Computed properties of HfTiMo2N2 (Imma)

HfTiMo2N2 was derived from HfMoN (P4/nmm) by replacing 50% of the Hf by Ti in an ordered pattern.

Method
Structure relaxed by r2SCAN in our DFT code. Relaxed separately: the hybrid HSE06 (our DFT code) and the machine-learned potential MACE-MPA-0.

Computing times, on virtual CPUs of a shared AMD EPYC server
Method | k-points | One run
r2SCAN (our DFT code) | 8×8×8 | 2.3 min on 1 CPU
MVS (VASP) | 8×8×8 | not given
r2SCAN+D3(BJ)-ATM (our DFT code) | 8×8×8 | 85 s on 1 CPU
HSE06 (our DFT code) | 8×8×8 | 50 s on 16 CPUs
MACE-MPA-0 | n/a | under 1 s on 1 CPU
One run is the wall time to compute the 12-atom cell from scratch, at fixed geometry with those k-points, plus any analysis of its bands, orbitals and charges, which differs between methods.

HSE06 tends to make a metal's bands too wide and its moments too large, so a GGA is often nearer to measurement. The density of states is a broadened average over interpolated bands, and can be 20% or more from the value at the Fermi level itself.

Properties
Formation energy (eV/atom): r2SCAN gives −1.213, HSE06 gives −1.139, MACE-MPA-0 gives −1.119
Volume per atom (Å³): r2SCAN gives 12.52, HSE06 gives 12.37, MACE-MPA-0 gives 12.50
Bulk modulus (GPa): r2SCAN gives 263, MACE-MPA-0 gives 250
Density of states within 0.4 eV of E_F (states/eV per atom): r2SCAN gives 0.47, HSE06 gives 0.36
Shear modulus (GPa): r2SCAN gives 146, MACE-MPA-0 gives 111

It has no band gap in r2SCAN, and the states at the Fermi level are mainly Mo d and Ti d. It has none in HSE06 either.

Stability
At 0 K, PBEsol in our DFT code finds no imaginary vibration at the zone centre. Its r2SCAN energy of mixing from HfMoN and TiMoN in the P4/nmm structure is +18 meV/atom.

Structure
data_HfTiMo2N2
_symmetry_space_group_name_H-M 'Imma'
_symmetry_Int_Tables_number 74
_cell_length_a 4.424
_cell_length_b 4.426
_cell_length_c 15.344
_cell_angle_alpha 90
_cell_angle_beta 90
_cell_angle_gamma 90
loop_
_atom_site_label
_atom_site_fract_x
_atom_site_fract_y
_atom_site_fract_z
N1 0 0.75 0.0662
N2 0 0.25 0.4355
Mo1 0 0.75 0.2063
Mo2 0 0.25 0.294
Ti1 0 0.25 0.5737
Hf1 0 0.25 0.0764